Relaxed structures: Lu2O3

The crystal structure of Lu2O3 was changed from Ia-3 to C2/m or P-3m1. The composition was held, and the atoms and the lattice relaxed within each structure's symmetry.

Lu2O3 (Ia-3), relaxed in PBE (VASP):
{"group": "Ia-3", "cell": {"a": 10.47}, "sites": [["Lu", "8a", 0, 0, 0], ["Lu", "24d", 0, 0.25, 0.2832], ["O", "48e", 0.0975, 0.1416, 0.6299]]}

Lu2O3 (Ia-3), relaxed in PW91 (SIESTA):
{"group": "Ia-3", "cell": {"a": 10.453}, "sites": [["Lu", "8a", 0, 0, 0], ["Lu", "24d", 0, 0.25, 0.2829], ["O", "48e", 0.0977, 0.1417, 0.6298]]}

Lu2O3 (C2/m), relaxed in PBE (VASP):
{"group": "C2/m", "cell": {"a": 13.935, "b": 3.422, "c": 8.505, "beta": 100.56}, "sites": [["Lu", "4i", 0.0316, 0, 0.8149], ["Lu", "4i", 0.1353, 0.5, 0.4873], ["Lu", "4i", 0.1917, 0.5, 0.1373], ["O", "2b", 0, 0.5, 0], ["O", "4i", 0.0307, 0.5, 0.6572], ["O", "4i", 0.1274, 0, 0.2804], ["O", "4i", 0.1743, 0, 0.9676], ["O", "4i", 0.2082, 0, 0.6218]]}

Lu2O3 (C2/m), relaxed in PW91 (SIESTA):
{"group": "C2/m", "cell": {"a": 13.853, "b": 3.426, "c": 8.495, "beta": 100.53}, "sites": [["Lu", "4i", 0.0318, 0, 0.8139], ["Lu", "4i", 0.1358, 0.5, 0.4879], ["Lu", "4i", 0.1907, 0.5, 0.1364], ["O", "2b", 0, 0.5, 0], ["O", "4i", 0.0302, 0.5, 0.657], ["O", "4i", 0.1278, 0, 0.2808], ["O", "4i", 0.1743, 0, 0.9678], ["O", "4i", 0.2079, 0, 0.6224]]}

Lu2O3 (P-3m1), relaxed in PBE (VASP):
{"group": "P-3m1", "cell": {"a": 3.603, "c": 5.834}, "sites": [["Lu", "2d", "1/3", "2/3", 0.2498], ["O", "1a", 0, 0, 0], ["O", "2d", "1/3", "2/3", 0.6458]]}

Lu2O3 (P-3m1), relaxed in PW91 (SIESTA):
{"group": "P-3m1", "cell": {"a": 3.599, "c": 5.815}, "sites": [["Lu", "2d", "1/3", "2/3", 0.2492], ["O", "1a", 0, 0, 0], ["O", "2d", "1/3", "2/3", 0.6463]]}
